Computed properties of Sn5Si4C (Imm2)

The starting structure is that of Si (Fd-3m), with 1/2 of the Si replaced by Sn and 1/10 of the Si replaced by C in one ordered arrangement.

The geometry is from r2SCAN (VASP, 520 eV cutoff) under symmetry constraints. Single-point runs followed with the hybrid HSE06 (VASP). Values from PBEsol (VASP) follow a separate relaxation.

Computing times, on virtual CPUs of a shared Intel Xeon server
Method | k-points | One run
r2SCAN (VASP) | 8×8×8 | 4 min on 16 CPUs
PBEsol (VASP) | 8×8×8 | 3 min on 8 CPUs
OFR2 (VASP) | 8×8×8 | 11 min on 8 CPUs
HSE06 (VASP) | 8×8×8 | 3.9 h on 16 CPUs
One run is the wall time to compute the 10-atom cell from scratch, at fixed geometry with those k-points, plus any analysis of its bands, orbitals and charges, which differs between methods. HSE06 (VASP) takes its exact exchange from every second k-point along each axis.

A machine-learned potential finds that this structure, once disturbed, distorts and gains at least 126 meV per atom. The formation energy's elemental references include diamond-cubic C. HSE06 tends to make a metal's bands too wide and its moments too large, so a GGA is often nearer to measurement. The density of states is a broadened average over interpolated bands, and can be 20% or more from the value at the Fermi level itself.

Property | r2SCAN | HSE06 | PBEsol
Formation energy (eV/atom) | 0.464 | n/a | 0.410
Volume per atom (Å³) | 24.25 | n/a | 23.73
Density of states at E_F (states/eV per atom) | 0.20 | 0.12 | 0.30

It has no band gap in r2SCAN. It has none in HSE06 either. The tight-binding model GFN1-xTB has no result, as its cell changes shape by over a third as it relaxes. The machine-learned potential PET-OMat-S has no result, as its cell changes shape by over a third as it relaxes.

In r2SCAN it is unstable against its elements.

data_Sn5Si4C
_symmetry_space_group_name_H-M 'Imm2'
_symmetry_Int_Tables_number 44
_cell_length_a 3.997
_cell_length_b 4.048
_cell_length_c 29.971
_cell_angle_alpha 90
_cell_angle_beta 90
_cell_angle_gamma 90
loop_
_atom_site_label
_atom_site_fract_x
_atom_site_fract_y
_atom_site_fract_z
C1 0 0 0.4895
Si1 0 0.5 0.3763
Si2 0.5 0 0.4609
Si3 0 0 0.9192
Si4 0.5 0 0.0174
Sn1 0 0.5 0.1342
Sn2 0 0 0.0709
Sn3 0.5 0 0.26
Sn4 0 0 0.6978
Sn5 0 0 0.3238